Relaxed structures: Mn3CoSi4

A uniaxial stress strained Mn3CoSi4 along [0001]. Positive strain is tensile. Indices refer to the conventional cell of the ordered crystal (R3). On the cubic axes of the simpler crystal in which Mn and Co aren't told apart, [0001] is of the type <111>. The atoms and the rest of the lattice relaxed, so that the only stress is the imposed one.

Mn3CoSi4 (R3), -1% uniaxial strain along [0001], spin-polarized, relaxed in PBE (VASP):
{"group": "R3", "cell": {"a": 6.375, "c": 7.676}, "sites": [["Co", "3a", 0, 0, 0.6391], ["Mn", "9b", 0.0153, 0.7589, 0.1208], ["Si", "3a", 0, 0, 0.346], ["Si", "9b", 0.1016, 0.3914, 0.5508]]}

Mn3CoSi4 (R3), -2% uniaxial strain along [0001], spin-polarized, relaxed in PBE (VASP):
{"group": "R3", "cell": {"a": 6.391, "c": 7.598}, "sites": [["Co", "3a", 0, 0, 0.6399], ["Mn", "9b", 0.0155, 0.7588, 0.1209], ["Si", "3a", 0, 0, 0.3459], ["Si", "9b", 0.1011, 0.391, 0.5504]]}

Mn3CoSi4 (R3), -3% uniaxial strain along [0001], spin-polarized, relaxed in PBE (VASP):
{"group": "R3", "cell": {"a": 6.407, "c": 7.521}, "sites": [["Co", "3a", 0, 0, 0.6408], ["Mn", "9b", 0.0157, 0.7587, 0.121], ["Si", "3a", 0, 0, 0.3458], ["Si", "9b", 0.1005, 0.3906, 0.5501]]}

Mn3CoSi4 (R3), -3% uniaxial strain along [0001], other dimensions held, spin-polarized, relaxed in PBE (VASP):
{"group": "R3", "cell": {"a": 6.36, "c": 7.521}, "sites": [["Co", "3a", 0, 0, 0.6409], ["Mn", "9b", 0.0164, 0.7591, 0.1208], ["Si", "3a", 0, 0, 0.3462], ["Si", "9b", 0.1007, 0.3909, 0.5502]]}
